Relaxed structures: Ti2N

Shear strain was applied to Ti2N between [110] and [001]. The strain is the decrease of the right angle between them, in hundredths of a radian. Only the atoms relaxed in the strained cells.

Ti2N (P42/mnm), relaxed in LDA (our DFT code):
{"group": "P4_2/mnm", "cell": {"a": 4.862, "c": 2.979}, "sites": [["N", "2a", 0, 0, 0], ["Ti", "4f", 0.203, 0.797, 0.5]]}

Ti2N (P42/mnm), +1.5% shear strain between [110] and [001], relaxed in r2SCAN (our DFT code):
{"group": "C2/m", "cell": {"a": 6.98, "b": 6.98, "c": 3.023, "beta": 90.86}, "sites": [["N", "2a", 0, 0, 0], ["N", "2d", 0, 0.5, 0.5], ["Ti", "4h", 0, 0.203, 0.5], ["Ti", "4i", 0.203, 0.5, 0.0015]]}

Ti2N (P42/mnm), +1.5% shear strain between [110] and [001], relaxed in PBEsol (VASP):
{"group": "C2/m", "cell": {"a": 6.936, "b": 6.936, "c": 3.004, "beta": 90.86}, "sites": [["N", "2a", 0, 0, 0], ["N", "2d", 0, 0.5, 0.5], ["Ti", "4h", 0, 0.2031, 0.5], ["Ti", "4i", 0.2031, 0.5, 0.002]]}

Ti2N (P42/mnm), +1.5% shear strain between [110] and [001], relaxed in LDA (our DFT code):
{"group": "C2/m", "cell": {"a": 6.876, "b": 6.876, "c": 2.979, "beta": 90.86}, "sites": [["N", "2a", 0, 0, 0], ["N", "2d", 0, 0.5, 0.5], ["Ti", "4h", 0, 0.203, 0.5], ["Ti", "4i", 0.203, 0.5, 0.0022]]}

Ti2N (P42/mnm), +1.5% shear strain between [110] and [001], relaxed in HSE06 (our DFT code):
{"group": "C2/m", "cell": {"a": 6.946, "b": 6.946, "c": 3.001, "beta": 90.86}, "sites": [["N", "2a", 0, 0, 0], ["N", "2d", 0, 0.5, 0.5], ["Ti", "4h", 0, 0.2021, 0.5], ["Ti", "4i", 0.2021, 0.5, 0.0014]]}

Ti2N (P42/mnm), +3% shear strain between [110] and [001], relaxed in r2SCAN (our DFT code):
{"group": "C2/m", "cell": {"a": 6.981, "b": 6.98, "c": 3.023, "beta": 91.72}, "sites": [["N", "2a", 0, 0, 0], ["N", "2d", 0, 0.5, 0.5], ["Ti", "4h", 0, 0.2031, 0.5], ["Ti", "4i", 0.2031, 0.5, 0.0031]]}

Ti2N (P42/mnm), +3% shear strain between [110] and [001], relaxed in PBEsol (VASP):
{"group": "C2/m", "cell": {"a": 6.936, "b": 6.936, "c": 3.005, "beta": 91.72}, "sites": [["N", "2a", 0, 0, 0], ["N", "2d", 0, 0.5, 0.5], ["Ti", "4h", 0, 0.2031, 0.5], ["Ti", "4i", 0.2031, 0.5, 0.004]]}

Ti2N (P42/mnm), +3% shear strain between [110] and [001], relaxed in LDA (our DFT code):
{"group": "C2/m", "cell": {"a": 6.876, "b": 6.876, "c": 2.979, "beta": 91.72}, "sites": [["N", "2a", 0, 0, 0], ["N", "2d", 0, 0.5, 0.5], ["Ti", "4h", 0, 0.2031, 0.5], ["Ti", "4i", 0.2031, 0.5, 0.0045]]}

Ti2N (P42/mnm), +3% shear strain between [110] and [001], relaxed in HSE06 (our DFT code):
{"group": "C2/m", "cell": {"a": 6.947, "b": 6.946, "c": 3.002, "beta": 91.72}, "sites": [["N", "2a", 0, 0, 0], ["N", "2d", 0, 0.5, 0.5], ["Ti", "4h", 0, 0.2021, 0.5], ["Ti", "4i", 0.2021, 0.5, 0.0029]]}

Ti2N (P42/mnm), +4.5% shear strain between [110] and [001], relaxed in r2SCAN (our DFT code):
{"group": "C2/m", "cell": {"a": 6.981, "b": 6.98, "c": 3.023, "beta": 92.58}, "sites": [["N", "2a", 0, 0, 0], ["N", "2d", 0, 0.5, 0.5], ["Ti", "4h", 0, 0.2032, 0.5], ["Ti", "4i", 0.2032, 0.5, 0.0047]]}

Ti2N (P42/mnm), +4.5% shear strain between [110] and [001], relaxed in PBEsol (VASP):
{"group": "C2/m", "cell": {"a": 6.937, "b": 6.936, "c": 3.005, "beta": 92.58}, "sites": [["N", "2a", 0, 0, 0], ["N", "2d", 0, 0.5, 0.5], ["Ti", "4h", 0, 0.2032, 0.5], ["Ti", "4i", 0.2032, 0.5, 0.0061]]}

Ti2N (P42/mnm), +4.5% shear strain between [110] and [001], relaxed in LDA (our DFT code):
{"group": "C2/m", "cell": {"a": 6.877, "b": 6.876, "c": 2.979, "beta": 92.58}, "sites": [["N", "2a", 0, 0, 0], ["N", "2d", 0, 0.5, 0.5], ["Ti", "4h", 0, 0.2031, 0.5], ["Ti", "4i", 0.2031, 0.5, 0.0068]]}

Ti2N (P42/mnm), +4.5% shear strain between [110] and [001], relaxed in HSE06 (our DFT code):
{"group": "C2/m", "cell": {"a": 6.948, "b": 6.946, "c": 3.002, "beta": 92.58}, "sites": [["N", "2a", 0, 0, 0], ["N", "2d", 0, 0.5, 0.5], ["Ti", "4h", 0, 0.2022, 0.5], ["Ti", "4i", 0.2022, 0.5, 0.0044]]}
